Relaxed structures: Cu2HgGeS3Se

Films of Cu2HgGeS3Se with (010) faces were cut to different thicknesses. Each has the bulk's composition, and bare surfaces. Indices refer to the conventional cell of the ordered crystal (Cm). On the tetragonal axes of the simpler crystal in which S and Se aren't told apart, (010) is of the type {110}. The in-plane lattice was held at the bulk's, and all atoms relaxed.

The (010) surface of Cu2HgGeS3Se (Cm), 3.9 Å film, relaxed in HSE06:
8
Lattice="6.6999 -0.0048 0 -1.9608 6.3481 0 0 0 16.6751" pbc="T T F"
S 2.575 1.514 6.501
Cu 1.685 3.421 7.1
Ge 3.32 0.487 8.338
Hg 0.436 1.358 8.338
S 0.402 4.746 8.338
Se 3.496 5.907 8.338
Cu 1.685 3.421 9.575
S 2.575 1.514 10.174

The (010) surface of Cu2HgGeS3Se (Cm), 3.9 Å film, relaxed in PBEsol:
8
Lattice="6.6148 0 0 -1.9314 6.2666 0 0 0 16.6751" pbc="T T F"
S 2.603 1.543 6.469
Cu 1.647 3.354 7.134
Ge 3.279 0.51 8.338
Hg 0.382 1.368 8.338
S 0.363 4.664 8.338
Se 3.46 5.762 8.338
Cu 1.647 3.354 9.541
S 2.603 1.543 10.206

The (010) surface of Cu2HgGeS3Se (Cm), 3.9 Å film, relaxed in r2SCAN:
8
Lattice="6.6547 0.0162 0 -1.9277 6.3061 0 0 0 16.6751" pbc="T T F"
S 2.659 1.55 6.473
Cu 1.654 3.352 7.129
Ge 3.296 0.507 8.338
Hg 0.327 1.436 8.338
S 0.386 4.701 8.338
Se 3.499 5.845 8.338
Cu 1.654 3.352 9.546
S 2.659 1.55 10.202

The (010) surface of Cu2HgGeS3Se (Cm), 7.8 Å film, relaxed in HSE06:
16
Lattice="6.6999 -0.0048 0 -1.9608 6.3481 0 0 0 20.5813" pbc="T T F"
S 2.263 0.794 6.319
Cu 1.906 2.762 7.1
Se 5.628 0.589 7.987
Ge 3.267 0.201 8.127
S 1.325 4.286 8.511
Hg -0.899 2.951 8.845
S 2.236 1.05 9.992
Cu 0.038 0.215 10.173
Cu 2.408 3.386 10.408
S 4.606 4.221 10.589
Hg 1.47 6.123 11.736
S 5.655 1.11 12.071
Ge 5.637 3.373 12.454
Se 1.298 3.766 12.594
Cu 4.276 5.934 13.481
S 4.633 3.965 14.263

The (010) surface of Cu2HgGeS3Se (Cm), 7.8 Å film, relaxed in PBEsol:
16
Lattice="6.6148 0 0 -1.9314 6.2666 0 0 0 20.5813" pbc="T T F"
S 2.146 0.794 6.399
Cu 1.853 2.69 7.29
Se 5.625 0.543 7.936
Ge 3.245 0.228 8.184
S 1.329 4.228 8.643
Hg 5.727 2.878 8.84
Cu 0.066 0.244 10.108
S 2.197 1.093 10.066
Cu 2.408 3.378 10.473
S 4.538 4.226 10.515
Hg 1.454 6.011 11.742
S 5.602 1.094 11.939
Ge -1.028 3.361 12.397
Se 1.352 3.676 12.646
Cu 4.195 5.823 13.291
S 4.488 3.928 14.182

The (010) surface of Cu2HgGeS3Se (Cm), 7.8 Å film, relaxed in r2SCAN:
16
Lattice="6.6547 0.0162 0 -1.9277 6.3061 0 0 0 20.5813" pbc="T T F"
S 2.264 0.843 6.335
Cu 1.926 2.749 7.215
Se 5.645 0.547 7.967
Ge 3.268 0.204 8.137
S 1.3 4.258 8.572
Hg 5.675 2.893 8.853
S 2.219 1.101 10.005
Cu 0.057 0.247 10.167
Cu 2.42 3.408 10.415
S 4.583 4.262 10.576
Hg 1.384 6.038 11.728
S 5.591 1.113 12.009
Ge -1.023 3.349 12.444
Se 1.354 3.692 12.614
Cu 4.29 5.91 13.367
S 4.627 4.004 14.246

The (010) surface of Cu2HgGeS3Se (Cm), 11.7 Å film, relaxed in HSE06:
24
Lattice="6.6999 -0.0048 0 -1.9608 6.3481 0 0 0 24.4875" pbc="T T F"
S 2.273 0.727 6.332
Cu 1.927 2.723 7.01
Se 5.596 0.532 8.061
Ge 3.237 0.174 8.179
S 1.304 4.24 8.395
Hg -0.853 2.95 8.729
S 2.207 0.932 10.056
Cu -0.024 0.184 10.249
Cu 2.413 3.234 10.164
S 4.52 4.165 10.487
Hg 3.319 0.145 12.244
S 5.743 1.041 12.244
Ge 5.621 3.291 12.244
Se 1.222 3.857 12.244
S 4.52 4.165 14.001
Cu -0.024 0.184 14.239
Cu 2.413 3.234 14.324
S 2.207 0.932 14.431
Hg -0.853 2.95 15.759
S 1.304 4.24 16.093
Ge 3.237 0.174 16.309
Se 5.596 0.532 16.426
Cu 1.927 2.723 17.478
S 2.273 0.727 18.156

The (010) surface of Cu2HgGeS3Se (Cm), 11.7 Å film, relaxed in PBEsol:
24
Lattice="6.6148 0 0 -1.9314 6.2666 0 0 0 24.4875" pbc="T T F"
S 2.216 0.737 6.369
Cu 1.908 2.654 7.174
Se 5.591 0.488 8.088
Ge 3.207 0.189 8.221
S 1.272 4.171 8.483
Hg -0.889 2.887 8.797
S 2.154 0.955 10.108
Cu 2.398 3.203 10.178
Cu -0.018 0.202 10.271
S 4.42 4.174 10.483
Hg 3.295 0.147 12.244
S 5.724 0.978 12.244
Ge 5.555 3.258 12.244
Se 1.268 3.789 12.244
S 4.42 4.174 14.004
Cu -0.018 0.202 14.217
Cu 2.398 3.203 14.309
S 2.154 0.955 14.379
Hg -0.889 2.887 15.69
S 1.272 4.171 16.004
Ge 3.207 0.189 16.267
Se 5.591 0.488 16.4
Cu 1.908 2.654 17.314
S 2.216 0.737 18.119

The (010) surface of Cu2HgGeS3Se (Cm), 11.7 Å film, relaxed in r2SCAN:
24
Lattice="6.6547 0.0162 0 -1.9277 6.3061 0 0 0 24.4875" pbc="T T F"
S 2.282 0.774 6.326
Cu 1.94 2.71 7.104
Se 5.598 0.498 8.078
Ge 3.222 0.187 8.181
S 1.286 4.215 8.437
Hg 5.762 2.921 8.728
S 2.176 0.959 10.061
Cu 2.412 3.232 10.162
Cu -0.017 0.183 10.265
S 4.47 4.185 10.486
Hg 3.296 0.156 12.244
S 5.745 1.019 12.244
Ge 5.592 3.285 12.244
Se 1.251 3.819 12.244
S 4.47 4.185 14.001
Cu -0.017 0.183 14.223
Cu 2.412 3.232 14.326
S 2.176 0.959 14.426
Hg 5.762 2.921 15.76
S 1.286 4.215 16.05
Ge 3.222 0.187 16.307
Se 5.598 0.498 16.41
Cu 1.94 2.71 17.384
S 2.282 0.774 18.162
